Computed properties of Y7Co2Te2 (Imm2)

The starting structure is a calculated one, made by putting other elements into a structure from the Materials Project or the Crystallography Open Database and relaxing it with the learned potential PET-OMat.

How was it computed?
Structure relaxed by r2SCAN in the program VASP. Also run on that structure: N12 (VASP). Relaxed separately: PBEsol (VASP) and the machine-learned potential MACE-MPA-0.

Computing times, on virtual CPUs of a shared Intel Xeon server
Method | k-points | One run
r2SCAN (VASP) | 8×8×8 | not given
r2SCAN (GPAW) | 8×8×8 | 48 min on 8 CPUs
PBEsol (VASP) | 8×8×8 | not given
N12 (VASP) | 8×8×8 | not given
MACE-MPA-0 | n/a | under 1 s on 1 CPU
PBEsol+DMFT (w2dynamics) | 10×10×10 | not given
One run is the wall time to compute the 11-atom cell from scratch, at fixed geometry with those k-points, plus any analysis of its bands, orbitals and charges, which differs between methods. DMFT's k-points and times are for primitive cells, which can have fewer atoms, and one run covers its bands and all the iterations of its loop.

The properties listed below are for a state with no moment on Co. N12 is a nonseparable gradient functional of the Minnesota family, fitted to molecules and solids. The density of states is a broadened average over interpolated bands, and can be 20% or more from the value at the Fermi level itself.

Where are the atoms?
{"space_group": "Imm2 (No. 44)", "abc_angstrom": [3.865, 15.658, 9.573], "angles": [90, 90, 90], "sites": [["Co", "4d", 0, 0.2382, 0.9245], ["Y", "2a", 0, 0, 0.9996], ["Y", "4d", 0, 0.1325, 0.4156], ["Y", "4d", 0, 0.3132, 0.6203], ["Y", "4d", 0, 0.3536, 0.2706], ["Te", "2a", 0, 0, 0.662], ["Te", "2b", 0.5, 0, 0.2606]]}

What does the calculation predict?
Method | Formation energy (eV/atom) | Volume per atom (Å³) | Bulk modulus (GPa) | Density of states within 0.4 eV of E_F (states/eV per atom)
r2SCAN | −0.638 | 26.33 | n/a | 0.85
PBEsol | −0.627 | 25.06 | n/a | 0.91
MACE-MPA-0 | −0.619 | 26.35 | 60 | n/a
N12 | n/a | n/a | n/a | 0.95

It has no band gap in r2SCAN, and the states at the Fermi level are mainly Y d and Co d. Dynamical mean-field theory (PBEsol+DMFT in w2dynamics; U = 7.3 eV and J = 0.88 eV on Co d; a static U of 2 eV on Te p) describes the paramagnet at 600 K. Such results depend on U and J, and some true Mott insulators stay metals. The paramagnet is a Fermi liquid. It has a mass enhancement of 1.1 and no large unscreened d moment.

What is known of its stability?
At 0 K, MACE-MPA-0 finds no imaginary vibration in a supercell of 44 atoms.